Relaxed structures: Ba2BiTaO6

In Ba2BiTaO6, one Ba atom in 6 was replaced by Zr, Nb or W. All runs used one cell of 30 atoms, in which the atoms and the lattice relaxed.

Ba2BiTaO6 (R-3), relaxed in r2SCAN+D3(BJ):
{"group": "R-3", "cell": {"a": 6.078, "c": 14.661}, "sites": [["Ba", "6c", 0, 0, 0.2511], ["Bi", "3a", 0, 0, 0], ["O", "18f", 0.0298, 0.569, 0.2447], ["Ta", "3b", 0, 0, 0.5]]}

Zr substituting for Ba in Ba2BiTaO6 (R-3), 1 in 6, relaxed in HSE06:
30
Lattice="-3.0444 5.2731 0 6.0888 0 0 0 0 -14.8824" pbc="T T T"
Bi 0 0 -14.645
O 0.605 2.064 -13.755
O -1.559 3.717 -13.755
O 0.954 4.764 -13.755
Ba 3.044 1.758 -12.832
Ta 0 3.515 -12.492
O -0.412 1.897 -11.384
O 1.607 3.968 -11.384
O -1.195 4.681 -11.384
Zr 0 0 -10.562
Bi 3.044 1.758 -9.278
O 4.673 0.214 -8.979
O 0.893 1.119 -8.979
O 3.567 3.94 -8.979
Ba 0 3.515 -8.729
Ta 0 0 -7.43
O -0.391 1.612 -6.509
O 1.844 4.128 -6.509
O -1.453 4.806 -6.509
Ba 3.044 1.758 -5.86
Bi 0 3.515 -4.832
O 3.298 0.12 -3.667
O 1.499 2.357 -3.667
O 4.336 2.796 -3.667
Ba 0 0 -3.454
Ta 3.044 1.758 -2.326
O 1.726 0.711 -1.417
O 4.61 1.139 -1.417
O 2.797 3.423 -1.417
Ba 0 3.515 -1.104

Zr substituting for Ba in Ba2BiTaO6 (R-3), 1 in 6, relaxed in PBEsol:
30
Lattice="-3.0406 5.2665 0 6.0813 0 0 0 0 -14.6786" pbc="T T T"
Bi 0 0 -14.46
O 0.619 2.073 -13.575
O -1.554 3.694 -13.575
O 0.936 4.766 -13.575
Ba 3.041 1.756 -12.743
Ta 0 3.511 -12.323
O -0.432 1.902 -11.195
O 1.61 3.941 -11.195
O -1.177 4.69 -11.195
Zr 0 0 -10.436
Bi 3.041 1.756 -9.211
O 4.663 0.221 -8.832
O 0.9 1.118 -8.832
O 3.559 3.928 -8.832
Ba 0 3.511 -8.657
Ta 0 0 -7.313
O -0.4 1.623 -6.388
O 1.835 4.109 -6.388
O -1.435 4.801 -6.388
Ba 3.041 1.756 -5.787
Bi 0 3.511 -4.805
O 3.34 0.142 -3.617
O 1.494 2.303 -3.617
O 4.288 2.821 -3.617
Ba 0 0 -3.422
Ta 3.041 1.756 -2.298
O 1.734 0.676 -1.375
O 4.629 1.164 -1.375
O 2.759 3.427 -1.375
Ba 0 3.511 -1.117

Zr substituting for Ba in Ba2BiTaO6 (R-3), 1 in 6, relaxed in r2SCAN:
30
Lattice="-3.0547 5.291 0 6.1095 0 0 0 0 -14.8109" pbc="T T T"
Bi 0 0 -14.579
O 0.601 2.078 -13.694
O -1.556 3.732 -13.694
O 0.955 4.772 -13.694
Ba 3.055 1.764 -12.843
Ta 0 3.527 -12.435
O -0.418 1.911 -11.312
O 1.609 3.973 -11.312
O -1.191 4.698 -11.312
Zr 0 0 -10.525
Bi 3.055 1.764 -9.264
O 4.692 0.231 -8.923
O 0.909 1.112 -8.923
O 3.563 3.948 -8.923
Ba 0 3.527 -8.725
Ta 0 0 -7.386
O -0.375 1.62 -6.456
O 1.84 4.156 -6.456
O -1.464 4.806 -6.456
Ba 3.055 1.764 -5.838
Bi 0 3.527 -4.827
O 3.306 0.127 -3.64
O 1.512 2.364 -3.64
O 4.347 2.8 -3.64
Ba 0 0 -3.466
Ta 3.055 1.764 -2.308
O 1.73 0.717 -1.39
O 4.624 1.14 -1.39
O 2.81 3.435 -1.39
Ba 0 3.527 -1.13

Zr substituting for Ba in Ba2BiTaO6 (R-3), 1 in 6, relaxed in r2SCAN+D3(BJ):
30
Lattice="-3.0478 5.279 0 6.0957 0 0 0 0 -14.7129" pbc="T T T"
Bi 0 0 -14.486
O 0.606 2.077 -13.608
O -1.552 3.716 -13.608
O 0.946 4.765 -13.608
Ba 3.048 1.76 -12.778
Ta 0 3.519 -12.359
O -0.431 1.907 -11.232
O 1.612 3.953 -11.232
O -1.181 4.699 -11.232
Zr 0 0 -10.464
Bi 3.048 1.76 -9.215
O 4.68 0.231 -8.86
O 0.908 1.111 -8.86
O 3.556 3.937 -8.86
Ba 0 3.519 -8.678
Ta 0 0 -7.336
O -0.372 1.619 -6.401
O 1.832 4.148 -6.401
O -1.46 4.791 -6.401
Ba 3.048 1.76 -5.803
Bi 0 3.519 -4.805
O 3.303 0.129 -3.612
O 1.508 2.354 -3.612
O 4.332 2.796 -3.612
Ba 0 0 -3.456
Ta 3.048 1.76 -2.288
O 1.723 0.71 -1.369
O 4.619 1.137 -1.369
O 2.801 3.431 -1.369
Ba 0 3.519 -1.136

Nb substituting for Ba in Ba2BiTaO6 (R-3), 1 in 6, spin-polarized, relaxed in HSE06:
30
Lattice="-3.0594 5.299 0 6.1188 0 0 0 0 -15.2365" pbc="T T T"
Ba 3.059 1.766 -14.593
Bi 0 0 -13.684
O 0.739 2.172 -13.666
O -1.548 3.573 -13.666
O 0.809 4.853 -13.666
Ta 0 3.533 -12.48
O -0.362 1.901 -11.282
O 1.594 4.035 -11.282
O -1.232 4.662 -11.282
Nb 0 0 -10.75
Bi 3.059 1.766 -10.049
O 4.699 0.44 -9.231
O 1.091 1.009 -9.231
O 3.388 3.85 -9.231
Ba 0 3.533 -8.867
Ta 0 0 -7.671
O -0.406 1.627 -6.828
O 1.853 4.133 -6.828
O -1.447 4.837 -6.828
Ba 3.059 1.766 -6.214
Bi 0 3.533 -5.004
O 3.445 0.143 -3.991
O 1.461 2.245 -3.991
O 4.273 2.912 -3.991
Ba 0 0 -3.279
Ta 3.059 1.766 -2.677
O 2.002 0.571 -1.64
O 4.623 1.449 -1.64
O 2.553 3.28 -1.64
Ba 0 3.533 -0.981

Nb substituting for Ba in Ba2BiTaO6 (R-3), 1 in 6, spin-polarized, relaxed in PBEsol (doubtful):
30
Lattice="-3.0381 5.2621 0 6.0762 0 0 0 0 -15.1278" pbc="T T T"
Ba 3.038 1.754 -14.548
Bi 0 0 -13.556
O 0.77 2.155 -13.545
O -1.556 3.518 -13.545
O 0.787 4.851 -13.545
Ta 0 3.508 -12.379
O -0.403 1.895 -11.165
O 1.598 3.966 -11.165
O -1.195 4.663 -11.165
Nb 0 0 -10.619
Bi 3.038 1.754 -10.163
O 4.623 0.504 -9.111
O 1.163 1.006 -9.111
O 3.328 3.752 -9.111
Ba 0 3.508 -8.805
Ta 0 0 -7.593
O -0.379 1.639 -6.745
O 1.808 4.115 -6.745
O -1.43 4.771 -6.745
Ba 3.038 1.754 -6.203
Bi 0 3.508 -5.009
O 3.463 0.174 -4.002
O 1.458 2.176 -4.002
O 4.194 2.912 -4.002
Ba 0 0 -3.293
Ta 3.038 1.754 -2.696
O 1.99 0.537 -1.642
O 4.616 1.455 -1.642
O 2.508 3.27 -1.642
Ba 0 3.508 -0.987

Nb substituting for Ba in Ba2BiTaO6 (R-3), 1 in 6, spin-polarized, relaxed in r2SCAN:
30
Lattice="-3.0695 5.3165 0 6.1389 0 0 0 0 -15.1115" pbc="T T T"
Ba 3.069 1.772 -14.419
Bi 0 0 -13.637
O 0.712 2.177 -13.594
O -1.541 3.611 -13.594
O 0.828 4.845 -13.594
Ta 0 3.544 -12.396
O -0.38 1.915 -11.201
O 1.601 4.03 -11.201
O -1.221 4.688 -11.201
Nb 0 0 -10.677
Bi 3.069 1.772 -10.015
O 4.708 0.451 -9.149
O 1.107 1.014 -9.149
O 3.394 3.851 -9.149
Ba 0 3.544 -8.801
Ta 0 0 -7.596
O -0.393 1.632 -6.749
O 1.852 4.16 -6.749
O -1.459 4.841 -6.749
Ba 3.069 1.772 -6.167
Bi 0 3.544 -4.961
O 3.436 0.144 -3.937
O 1.476 2.269 -3.937
O 4.296 2.904 -3.937
Ba 0 0 -3.276
Ta 3.069 1.772 -2.621
O 1.974 0.601 -1.588
O 4.631 1.409 -1.588
O 2.603 3.306 -1.588
Ba 0 3.544 -1.009

Nb substituting for Ba in Ba2BiTaO6 (R-3), 1 in 6, spin-polarized, relaxed in r2SCAN+D3(BJ):
30
Lattice="-3.0639 5.3067 0 6.1277 0 0 0 0 -14.9357" pbc="T T T"
Ba 3.064 1.769 -14.201
Bi 0 0 -13.539
O 0.691 2.168 -13.469
O -1.532 3.624 -13.469
O 0.841 4.821 -13.469
Ta 0 3.538 -12.271
O -0.402 1.913 -11.085
O 1.608 4.002 -11.085
O -1.206 4.698 -11.085
Nb 0 0 -10.569
Bi 3.064 1.769 -9.929
O 4.691 0.445 -9.045
O 1.104 1.021 -9.045
O 3.396 3.84 -9.045
Ba 0 3.538 -8.699
Ta 0 0 -7.503
O -0.394 1.63 -6.654
O 1.849 4.15 -6.654
O -1.455 4.833 -6.654
Ba 3.064 1.769 -6.096
Bi 0 3.538 -4.905
O 3.424 0.141 -3.872
O 1.474 2.27 -3.872
O 4.293 2.895 -3.872
Ba 0 0 -3.235
Ta 3.064 1.769 -2.561
O 1.951 0.614 -1.532
O 4.62 1.382 -1.532
O 2.62 3.31 -1.532
Ba 0 3.538 -1.023

W substituting for Ba in Ba2BiTaO6 (R-3), 1 in 6, spin-polarized, relaxed in HSE06:
30
Lattice="-3.018 5.2273 0 6.036 0 0 0 0 -14.4652" pbc="T T T"
Bi 0 0 -14.096
Ba 3.018 1.742 -13.414
O 0.484 2.011 -13.212
O -1.518 3.803 -13.212
O 1.034 4.641 -13.212
Ta 0 3.485 -11.9
O -0.489 1.927 -10.771
O 1.594 3.841 -10.771
O -1.105 4.687 -10.771
W 0 0 -9.905
Bi 3.018 1.742 -9.873
O 4.389 0.611 -8.626
O 1.353 1.121 -8.626
O 3.312 3.495 -8.626
Ba 0 3.485 -8.469
Ta 0 0 -7.298
O -0.325 1.628 -6.326
O 1.77 4.132 -6.326
O -1.445 4.694 -6.326
Ba 3.018 1.742 -6.064
Bi 0 3.485 -4.807
O 3.318 0.145 -3.606
O 1.484 2.281 -3.606
O 4.251 2.801 -3.606
Ba 0 0 -3.399
Ta 3.018 1.742 -2.387
O 1.767 0.701 -1.301
O 4.546 1.18 -1.301
O 2.741 3.347 -1.301
Ba 0 3.485 -1.071

W substituting for Ba in Ba2BiTaO6 (R-3), 1 in 6, spin-polarized, relaxed in PBEsol:
30
Lattice="-3.0115 5.216 0 6.0229 0 0 0 0 -14.3422" pbc="T T T"
Bi 0 0 -13.992
Ba 3.011 1.739 -13.307
O 0.507 2.027 -13.107
O -1.51 3.763 -13.107
O 1.003 4.642 -13.107
Ta 0 3.477 -11.818
O -0.454 1.883 -10.661
O 1.608 3.881 -10.661
O -1.153 4.668 -10.661
W 0 0 -9.84
Bi 3.011 1.739 -9.835
O 4.403 0.581 -8.553
O 1.314 1.112 -8.553
O 3.318 3.522 -8.553
Ba 0 3.477 -8.403
Ta 0 0 -7.233
O -0.346 1.632 -6.253
O 1.771 4.1 -6.253
O -1.425 4.7 -6.253
Ba 3.011 1.739 -6.02
Bi 0 3.477 -4.78
O 3.352 0.159 -3.573
O 1.473 2.234 -3.573
O 4.21 2.823 -3.573
Ba 0 0 -3.381
Ta 3.011 1.739 -2.369
O 1.764 0.675 -1.271
O 4.556 1.19 -1.271
O 2.714 3.351 -1.271
Ba 0 3.477 -1.071

W substituting for Ba in Ba2BiTaO6 (R-3), 1 in 6, spin-polarized, relaxed in r2SCAN:
30
Lattice="-3.0252 5.2399 0 6.0505 0 0 0 0 -14.4473" pbc="T T T"
Bi 0 0 -14.086
Ba 3.025 1.747 -13.389
O 0.486 2.024 -13.197
O -1.515 3.807 -13.197
O 1.029 4.649 -13.197
Ta 0 3.493 -11.895
O -0.479 1.922 -10.749
O 1.6 3.864 -10.749
O -1.121 4.693 -10.749
W 0 0 -9.903
Bi 3.025 1.747 -9.875
O 4.401 0.617 -8.609
O 1.359 1.12 -8.609
O 3.316 3.503 -8.609
Ba 0 3.493 -8.458
Ta 0 0 -7.29
O -0.314 1.631 -6.308
O 1.77 4.152 -6.308
O -1.456 4.696 -6.308
Ba 3.025 1.747 -6.074
Bi 0 3.493 -4.806
O 3.316 0.148 -3.598
O 1.495 2.294 -3.598
O 4.265 2.798 -3.598
Ba 0 0 -3.426
Ta 3.025 1.747 -2.382
O 1.761 0.71 -1.292
O 4.555 1.17 -1.292
O 2.76 3.36 -1.292
Ba 0 3.493 -1.089

W substituting for Ba in Ba2BiTaO6 (R-3), 1 in 6, spin-polarized, relaxed in r2SCAN+D3(BJ):
30
Lattice="-3.0164 5.2246 0 6.0328 0 0 0 0 -14.3794" pbc="T T T"
Bi 0 0 -14.032
Ba 3.016 1.742 -13.324
O 0.49 2.02 -13.136
O -1.512 3.79 -13.136
O 1.022 4.639 -13.136
Ta 0 3.483 -11.847
O -0.485 1.913 -10.697
O 1.602 3.848 -10.697
O -1.117 4.688 -10.697
W 0 0 -9.858
Bi 3.016 1.742 -9.839
O 4.381 0.616 -8.561
O 1.359 1.123 -8.561
O 3.309 3.486 -8.561
Ba 0 3.483 -8.415
Ta 0 0 -7.258
O -0.314 1.628 -6.27
O 1.764 4.138 -6.27
O -1.45 4.683 -6.27
Ba 3.016 1.742 -6.056
Bi 0 3.483 -4.788
O 3.312 0.148 -3.579
O 1.489 2.283 -3.579
O 4.249 2.794 -3.579
Ba 0 0 -3.429
Ta 3.016 1.742 -2.371
O 1.752 0.705 -1.28
O 4.547 1.165 -1.28
O 2.751 3.355 -1.28
Ba 0 3.483 -1.093
